Ho4Mn3B6 (R-3m)

The starting structure is that of Sm4Fe3B6 (R-3m), with Sm replaced by Ho, and Fe replaced by Mn.

VASP relaxed the atoms and the lattice in PBE, with PBE PAW potentials (B, Mn_pv, Ho_3), a 520 eV cutoff, Gaussian smearing of 0.1 eV and 6×6×6 k-points along the computed cell's own vectors. The spins are collinear and spin–orbit coupling is left out, so no moment has an orbital part. An atom's moment is the part within a sphere round it, so the atoms' moments needn't add up to the cell's. In a test, such moments on V to Ni lay typically 0.2 to 0.4 μB from measured ordered moments. In a test, a search of spin orders like the one below ended with antiparallel spins for three in four known antiferromagnets, and with parallel ones for seven in eight ferromagnets.

Computing times, on virtual CPUs of a shared Intel Xeon server
Method | k-points | Work | Runs | Total CPU time
PBE (VASP) | 6×6×6 | 1 cell of 13 atoms, relaxed | 7 | 5.4 h
A total includes any relaxation, mostly from another method's geometry, and further runs for band edges, spin states, other properties or references, whose cells and meshes can differ.

The 4f electrons of Ho are frozen in the core, as in Ho³⁺, so no computed moment includes theirs. By Hund's rules the free ion has 10 μB, from spin and orbit together, and a crystal's field can lower that. The PBE formation energy is against the pure elements, each relaxed by the same method, and has no fitted corrections. In a test on known compounds, such values lay typically 0.05 eV per atom from measured enthalpies, and over 0.18 in one case of ten. It doesn't show whether the crystal is stable against other compounds.

The crystal is trigonal, R-3m (No. 166, hexagonal axes), with a = 5.319 Å, c = 21.178 Å. These and the sites are of the conventional cell, and the computed one has 13 atoms.

Element | Site | Position | Spin moment in PBE, without the 4f electrons of Ho (μB)
B | 18g | 0, 0.3329, 1/2 | 0.00
Mn | 3a | 0, 0, 0 | 0.08
Mn | 6c | 0, 0, 0.1065 | 0.68
Ho | 6c | 0, 0, 0.2569 | −0.06
Ho | 6c | 0, 0, 0.4097 | −0.05

Property | Method and value
Net spin moment of the 13-atom cell, without the 4f electrons of Ho | PBE gives 1.25 μB
Formation energy | PBE gives −0.382 eV/atom
Volume | PBE gives 13.30 Å³ per atom

In PBE the state given has parallel spins, and no gap or one of under 0.1 eV. Its spins started with sizes of 4 μB on Mn. The crystal was first relaxed from a start with parallel spins, and two other patterns of signs were then tried at that geometry. The first state is the one given. The nearest other had no atom with a moment of 0.1 μB or more, with a net moment of 0.00 μB for this cell, and lay 5 meV per atom of Mn above it. So small a difference leaves the true order open. The relaxation kept the symmetry of the atoms and their starting spins. Any distortions of under 0.02 Å were then averaged out.